Relaxed structures: Ti2N

In Ti2N, one Ti atom in 20 was replaced by As, Y or Rh. All runs used one cell of 30 atoms, in which the atoms and the lattice relaxed.

As substituting for Ti in Ti2N (I41/amd), 1 in 20, relaxed in r2SCAN:
30
Lattice="2.0303 6.3261 4.4613 -6.1133 2.1159 -4.4613 -2.0303 -6.3261 4.4613" pbc="T T T"
N -4.045 2.048 -2.253
Ti -4.094 2.111 -0.203
Ti -4.108 6.211 -0.183
N -6.084 -2.08 -0.029
N -2.026 2.142 -0.031
Ti -2.041 4.221 0.146
Ti -2.062 0.027 0.157
Ti -6.079 0.056 0.187
Ti -6.016 -2.211 2.004
Ti -2.128 -1.999 2.004
Ti -1.958 2.14 2.008
Ti -2.125 6.302 2.008
N -6.118 -0.273 2.217
N -2.068 0.068 2.208
N -2.041 4.221 2.189
Ti 0 0 2.307
Ti -4.002 -4.413 2.371
Ti -4.142 0.202 2.371
Ti -4.136 4.042 2.353
Ti 0.053 4.4 2.353
Ti -2.041 4.221 4.207
Ti -2.006 -4.095 4.278
Ti -2.019 0.005 4.259
N 0 0 4.32
N -4.088 -0.026 4.431
N -0.03 4.196 4.433
Ti -4.051 2.089 4.618
Ti -0.034 2.06 4.648
N 0.005 2.389 6.678
As 0 0 7.556

As substituting for Ti in Ti2N (I41/amd), 1 in 20, relaxed in PBEsol:
30
Lattice="2.023 6.2763 4.4125 -6.0874 2.098 -4.4125 -2.023 -6.2763 4.4125" pbc="T T T"
N -4.032 2.035 -2.228
Ti -4.079 2.08 -0.198
Ti -4.085 6.164 -0.178
N -6.064 -2.072 -0.025
N -2.021 2.118 -0.027
Ti -2.015 0.021 0.149
Ti -2.032 4.187 0.136
Ti -6.065 0.041 0.172
Ti -6.009 -2.188 1.991
Ti -2.101 -1.99 1.991
Ti -1.943 2.123 1.996
Ti -2.122 6.251 1.996
N -6.091 -0.237 2.185
N -2.056 0.063 2.185
N -2.032 4.187 2.165
Ti -3.996 -4.355 2.347
Ti 0 0 2.287
Ti -4.115 0.176 2.347
Ti -4.111 4.029 2.333
Ti 0.046 4.346 2.333
Ti -2.002 -4.066 4.234
Ti -2.008 0.018 4.214
Ti -2.032 4.187 4.178
N 0 0 4.302
N -4.066 -0.02 4.385
N -0.023 4.17 4.388
Ti -4.073 2.077 4.562
Ti -0.023 2.057 4.585
N 0.004 2.335 6.598
As 0 0 7.406

As substituting for Ti in Ti2N (I41/amd), 1 in 20, relaxed in r2SCAN+D3(BJ)-ATM:
30
Lattice="2.0254 6.3058 4.4419 -6.0985 2.1092 -4.4419 -2.0254 -6.3058 4.4419" pbc="T T T"
N -4.035 2.042 -2.242
Ti -4.084 2.102 -0.195
Ti -4.097 6.192 -0.178
N -6.069 -2.074 -0.028
N -2.021 2.133 -0.031
Ti -2.037 4.207 0.139
Ti -2.054 0.025 0.153
Ti -6.066 0.053 0.179
Ti -6.001 -2.203 2.002
Ti -2.123 -1.994 2.002
Ti -1.95 2.133 2.005
Ti -2.123 6.282 2.005
N -6.105 -0.266 2.206
N -2.063 0.067 2.2
N -2.037 4.207 2.18
Ti 0 0 2.295
Ti -4.125 4.025 2.338
Ti 0.052 4.39 2.338
Ti -3.992 -4.402 2.355
Ti -4.132 0.206 2.355
Ti -2.015 0.007 4.247
Ti -2.037 4.207 4.195
Ti -2.001 -4.082 4.264
N 0 0 4.306
N -4.078 -0.024 4.411
N -0.029 4.183 4.414
Ti -4.044 2.084 4.595
Ti -0.032 2.056 4.62
N 0.006 2.376 6.648
As 0 0 7.512

As substituting for Ti in Ti2N (I41/amd), 1 in 20, relaxed in HSE06:
30
Lattice="2.0144 6.2893 4.4432 -6.0788 2.1079 -4.4432 -2.0144 -6.2893 4.4432" pbc="T T T"
N -4.023 2.035 -2.239
Ti -4.07 2.094 -0.2
Ti -4.09 6.187 -0.192
N -6.046 -2.064 -0.027
N -2.011 2.135 -0.03
Ti -2.02 0.032 0.156
Ti -6.053 0.065 0.203
Ti -2.032 4.199 0.159
Ti -5.987 -2.204 1.992
Ti -2.106 -1.978 1.992
Ti -1.945 2.125 1.99
Ti -2.119 6.272 1.99
N -6.081 -0.28 2.225
N -2.055 0.073 2.205
N -2.032 4.199 2.188
Ti 0 0 2.306
Ti -4.115 4.002 2.35
Ti 0.051 4.395 2.35
Ti -3.978 -4.383 2.364
Ti -4.115 0.202 2.364
Ti -2.009 0.014 4.243
Ti -2.032 4.199 4.189
Ti -1.989 -4.079 4.252
N 0 0 4.288
N -4.068 -0.027 4.414
N -0.033 4.172 4.417
Ti -0.026 2.043 4.646
Ti -4.059 2.076 4.599
N 0.002 2.388 6.668
As 0 0 7.451

Y substituting for Ti in Ti2N (I41/amd), 1 in 20, relaxed in r2SCAN:
30
Lattice="2.0588 6.3134 4.4719 -6.1834 2.1067 -4.4719 -2.0588 -6.3134 4.4719" pbc="T T T"
N -4.122 2.075 -2.253
Ti -4.146 2.155 -0.207
Ti -4.118 6.204 -0.144
N -6.18 -2.115 -0.009
N -2.082 2.123 0.016
Ti -6.133 -0.019 0.167
Ti -2.128 0.022 0.172
Ti -2.062 4.21 0.206
Ti -6.185 -2.168 2.032
Ti -2.057 -2.039 2.032
Ti -2.148 2.107 2.063
Ti -1.977 6.313 2.063
N -2.061 0.031 2.219
N -2.062 4.21 2.245
N -6.176 -0.158 2.252
Ti 0 0 2.349
Ti -4.126 -4.098 2.43
Ti -4.116 -0.108 2.43
Ti -0.005 4.087 2.411
Ti -4.12 4.333 2.411
Ti -2.065 -4.097 4.328
Ti -2.037 -0.048 4.265
Ti -2.062 4.21 4.286
N 0 0 4.39
N -4.101 -0.016 4.488
N -0.003 4.222 4.463
Ti -4.055 2.085 4.644
Ti -0.051 2.126 4.639
Y 0 0 6.675
N -0.007 2.265 6.724

Y substituting for Ti in Ti2N (I41/amd), 1 in 20, relaxed in PBEsol:
30
Lattice="2.0477 6.2752 4.4312 -6.1502 2.0941 -4.4312 -2.0477 -6.2752 4.4312" pbc="T T T"
N -4.099 2.062 -2.231
Ti -4.123 2.137 -0.203
Ti -4.097 6.166 -0.145
N -6.148 -2.102 -0.009
N -2.069 2.109 0.013
Ti -6.103 -0.018 0.167
Ti -2.113 0.021 0.171
Ti -2.051 4.185 0.201
Ti -6.153 -2.157 2.014
Ti -2.045 -2.024 2.014
Ti -2.129 2.095 2.043
Ti -1.974 6.274 2.043
N -6.144 -0.157 2.229
N -2.051 0.033 2.2
N -2.051 4.185 2.223
Ti 0 0 2.328
Ti -4.103 -4.078 2.405
Ti -4.095 -0.103 2.405
Ti -0.005 4.071 2.389
Ti -4.098 4.298 2.389
Ti -2.028 -0.043 4.229
Ti -2.051 4.185 4.248
Ti -2.054 -4.072 4.286
N -4.081 -0.015 4.444
N 0 0 4.356
N -0.002 4.197 4.422
Ti -4.037 2.073 4.602
Ti -0.047 2.112 4.598
Y 0 0 6.623
N -0.006 2.251 6.66

Y substituting for Ti in Ti2N (I41/amd), 1 in 20, relaxed in r2SCAN+D3(BJ)-ATM:
30
Lattice="2.0537 6.2957 4.4532 -6.1677 2.1007 -4.4532 -2.0537 -6.2957 4.4532" pbc="T T T"
N -4.112 2.068 -2.243
Ti -4.135 2.151 -0.201
Ti -4.108 6.187 -0.139
N -6.165 -2.109 -0.01
N -2.076 2.116 0.016
Ti -6.116 -0.018 0.162
Ti -2.125 0.022 0.168
Ti -2.057 4.198 0.2
Ti -6.169 -2.162 2.028
Ti -2.052 -2.033 2.028
Ti -2.143 2.101 2.059
Ti -1.971 6.295 2.059
N -6.16 -0.157 2.243
N -2.056 0.032 2.21
N -2.057 4.198 2.235
Ti 0 0 2.334
Ti -4.115 -4.087 2.415
Ti -4.106 -0.108 2.415
Ti -0.004 4.076 2.396
Ti -4.11 4.32 2.396
Ti -2.06 -4.086 4.314
Ti -2.033 -0.05 4.252
Ti -2.057 4.198 4.272
N 0 0 4.372
N -0.002 4.21 4.444
N -4.092 -0.015 4.469
Ti -4.043 2.079 4.621
Ti -0.052 2.119 4.615
Y 0 0 6.651
N -0.007 2.258 6.696

Y substituting for Ti in Ti2N (I41/amd), 1 in 20, relaxed in HSE06:
30
Lattice="2.0463 6.2738 4.4526 -6.1491 2.0946 -4.4526 -2.0463 -6.2738 4.4526" pbc="T T T"
N -4.098 2.062 -2.242
Ti -4.125 2.142 -0.213
Ti -4.098 6.165 -0.151
N -6.144 -2.103 -0.01
N -2.071 2.111 0.017
Ti -6.098 -0.022 0.175
Ti -2.114 0.022 0.179
Ti -2.051 4.184 0.212
Ti -6.147 -2.156 2.016
Ti -2.049 -2.023 2.016
Ti -2.132 2.093 2.045
Ti -1.97 6.276 2.045
N -6.142 -0.158 2.242
N -2.051 0.032 2.211
N -2.051 4.184 2.235
Ti 0 0 2.346
Ti -4.1 -4.075 2.427
Ti -4.095 -0.104 2.427
Ti -0.004 4.064 2.408
Ti -4.099 4.304 2.408
Ti -2.024 -0.048 4.239
Ti -2.051 -4.07 4.302
Ti -2.051 4.184 4.26
N 0 0 4.371
N -0.005 4.197 4.442
N -4.078 -0.016 4.47
Ti -4.035 2.072 4.632
Ti -0.051 2.117 4.627
Y 0 0 6.641
N -0.007 2.252 6.695

Rh substituting for Ti in Ti2N (I41/amd), 1 in 20, relaxed in r2SCAN:
30
Lattice="2.0653 6.1876 4.3937 -6.2048 2.0656 -4.3937 -2.0653 -6.1876 4.3937" pbc="T T T"
N -4.14 2.057 -2.188
Ti -4.154 6.184 -0.153
Ti -4.138 2.037 -0.128
N -6.204 -2.041 -0.008
N -2.043 2.064 -0.026
Ti -2.044 -0.004 0.146
Ti -2.07 4.127 0.143
Ti -6.212 0.022 0.179
Ti -6.175 -2.088 2.042
Ti -2.095 -2.034 2.042
Ti -2.029 2.063 2.013
Ti -2.111 6.191 2.013
N -6.202 -0.013 2.23
N -2.065 0.008 2.206
N -2.07 4.127 2.194
Ti -4.135 -4.209 2.341
Ti 0 0 2.315
Ti -4.135 0.087 2.341
Ti -4.139 4.071 2.344
Ti -0.001 4.182 2.344
Ti -2.05 -4.119 4.24
Ti -2.07 4.127 4.232
Ti -2.067 0.029 4.266
N 0 0 4.334
N -4.162 0.002 4.368
N -0.001 4.107 4.386
Ti -4.161 2.07 4.54
Ti 0.007 2.044 4.573
Rh 0 0 6.545
N -0.003 2.079 6.623

Rh substituting for Ti in Ti2N (I41/amd), 1 in 20, relaxed in PBEsol:
30
Lattice="2.0554 6.1523 4.3516 -6.1719 2.0527 -4.3516 -2.0554 -6.1523 4.3516" pbc="T T T"
N -4.117 2.045 -2.166
Ti -4.114 2.026 -0.125
Ti -4.13 6.158 -0.15
N -6.17 -2.032 -0.004
N -2.034 2.051 -0.021
Ti -2.032 -0.005 0.142
Ti -2.058 4.103 0.14
Ti -6.181 0.016 0.174
Ti -6.146 -2.073 2.026
Ti -2.081 -2.027 2.027
Ti -2.015 2.051 1.999
Ti -2.102 6.154 1.999
N -6.17 -0.008 2.207
N -2.055 0.008 2.186
N -2.058 4.103 2.173
Ti -4.114 -4.184 2.319
Ti 0 0 2.296
Ti -4.114 0.084 2.319
Ti -4.116 4.044 2.322
Ti 0 4.161 2.322
Ti -2.041 -4.106 4.202
Ti -2.058 0.027 4.226
Ti -2.058 4.103 4.196
N -4.138 0.002 4.331
N 0 0 4.294
N -0.001 4.085 4.348
Ti 0.009 2.037 4.525
Ti -4.139 2.058 4.493
Rh 0 0 6.446
N -0.002 2.061 6.558

Rh substituting for Ti in Ti2N (I41/amd), 1 in 20, relaxed in r2SCAN+D3(BJ)-ATM:
30
Lattice="2.0603 6.1725 4.3745 -6.1884 2.06 -4.3745 -2.0603 -6.1725 4.3745" pbc="T T T"
N -4.129 2.052 -2.178
Ti -4.127 2.032 -0.122
Ti -4.143 6.17 -0.149
N -6.188 -2.037 -0.008
N -2.037 2.059 -0.026
Ti -2.038 -0.004 0.141
Ti -2.064 4.116 0.138
Ti -6.197 0.02 0.172
Ti -6.16 -2.083 2.038
Ti -2.088 -2.029 2.038
Ti -2.022 2.057 2.009
Ti -2.107 6.175 2.009
N -6.186 -0.014 2.218
N -2.06 0.008 2.197
N -2.064 4.116 2.184
Ti -4.125 -4.198 2.325
Ti 0 0 2.303
Ti -4.124 0.086 2.325
Ti -4.127 4.059 2.329
Ti -0.001 4.173 2.329
Ti -2.046 -4.11 4.225
Ti -2.064 4.116 4.219
N -4.151 0.001 4.349
Ti -2.061 0.028 4.253
N 0 0 4.319
N -0.001 4.097 4.367
Ti 0.008 2.04 4.546
Ti -4.151 2.064 4.515
Rh 0 0 6.521
N -0.003 2.074 6.593

Rh substituting for Ti in Ti2N (I41/amd), 1 in 20, relaxed in HSE06:
30
Lattice="2.0502 6.1559 4.3726 -6.1653 2.0569 -4.3726 -2.0502 -6.1559 4.3726" pbc="T T T"
N -4.115 2.046 -2.172
Ti -4.132 6.15 -0.163
Ti -4.112 2.024 -0.127
N -6.163 -2.029 -0.011
N -2.027 2.055 -0.028
Ti -6.171 0.017 0.18
Ti -2.032 -0.004 0.154
Ti -2.058 4.106 0.15
Ti -6.131 -2.081 2.027
Ti -2.084 -2.018 2.027
Ti -2.021 2.051 1.993
Ti -2.094 6.162 1.993
N -6.159 -0.008 2.216
N -2.05 0.011 2.2
N -2.058 4.106 2.182
Ti -4.107 -4.19 2.335
Ti 0 0 2.315
Ti -4.108 0.091 2.335
Ti -4.115 4.058 2.337
Ti 0 4.154 2.337
Ti -2.033 -4.093 4.21
Ti -2.054 0.032 4.245
Ti -2.058 4.106 4.202
N -4.138 0.002 4.344
N 0 0 4.327
N -0.002 4.086 4.362
Ti -4.133 2.061 4.526
Ti 0.005 2.04 4.552
Rh 0 0 6.512
N -0.006 2.065 6.588
